Crystal record: ZrIrPdAl (F-43m)

The starting structure is a calculated one from the Alexandria database (agm002367496).

How was it computed?
We optimised the atoms and lattice with plane-wave r2SCAN in our DFT code, keeping the symmetry. For comparison we relaxed it with PBEsol (our DFT code).

Computing times, on virtual CPUs of a shared AMD EPYC server
Method | k-points | One run
r2SCAN (our DFT code) | 10×10×10 | 27 s on 1 CPU
PBEsol (our DFT code) | 10×10×10 | 19 s on 1 CPU
mBEEF (VASP) | 10×10×10 | not given
r2SCAN+D3(BJ)-ATM (our DFT code) | 10×10×10 | 19 s on 1 CPU
HSE06 (our DFT code) | 8×8×8 | 51 s on 2 CPUs
HSE03 (our DFT code) | 8×8×8 | 54 s on 2 CPUs
RPA@r2SCAN (VASP) | n/a | not given
One run is the wall time to compute the 4-atom cell from scratch, at fixed geometry with those k-points, plus any analysis of its bands, orbitals and charges, which differs between methods. The RPA's time for a cell covers about twenty starts of its program, on the primitive cell and several k-meshes, which count as one run.

The plasma energy is the unscreened one, from the bands' slopes on the Fermi surface, which was sampled on a fine grid of its own, and not on the k-mesh. It is not the plasmon's energy, which is shifted by transitions between bands. Among metals that have been measured, Drude fits to optical data mostly come within 10% of such values for simple and noble metals. They are up to about 40% lower for transition metals and their compounds, and lower still for strongly correlated ones. Spin-orbit coupling can matter with Ir: in tests on metals with 5d elements, it lowered the plasma energy by 5% typically and 17% at most. The product ρλ of resistivity and mean free path follows from the Fermi surface alone, which was sampled on a fine grid of its own, and not on the k-mesh. It assumes one mean free path λ for all electrons, and gives neither ρ nor λ by itself. The smaller it is, the less resistivity a thin film's or wire's surfaces add. As a guide to real films it is rough: among metals that have been measured, fits to resistivity against thickness match it for some, and are larger for most, at times tenfold. Spin-orbit coupling can matter with Ir: in tests on W and Pt, it raised ρλ by 10 to 25%.

Where are the atoms?
The crystal is cubic (F-43m). Its primitive cell in JSON:
{"lattice_angstrom": [[0.0, 3.1875, 3.1875], [3.1875, 0.0, 3.1875], [3.1875, 3.1875, 0.0]], "species": ["Al", "Zr", "Pd", "Ir"], "fractional": [[0.5, 0.5, 0.5], [0.0, 0.0, 0.0], [0.25, 0.25, 0.25], [0.75, 0.75, 0.75]]}

What does the calculation predict?
Method | Formation energy (eV/atom) | Volume per atom (Å³) | Drude plasma energy (mean over directions), in eV | Resistivity times mean free path, ρλ (mean over directions), in 10⁻¹⁶ Ω m²
r2SCAN | −0.911 | 16.19 | 4.67 | 12.1
PBEsol | −0.847 | 15.94 | 4.55 | 12.0

It has no band gap in r2SCAN. It has none in HSE06 or HSE03 either.

What is known of its stability?
At 0 K, PBEsol finds an imaginary vibration in a supercell of 256 atoms, which may only come from too few k-points, though PBEsol in the program VASP finds no imaginary vibration at the zone centre. The RPA's numerical error is about 5 meV per atom in a crystal with a clear gap and 15 in one without, or at times three times that, so it doesn't resolve smaller differences. In RPA@r2SCAN (VASP), at the r2SCAN geometry, this crystal's formation energy from the elements is −0.879 eV/atom.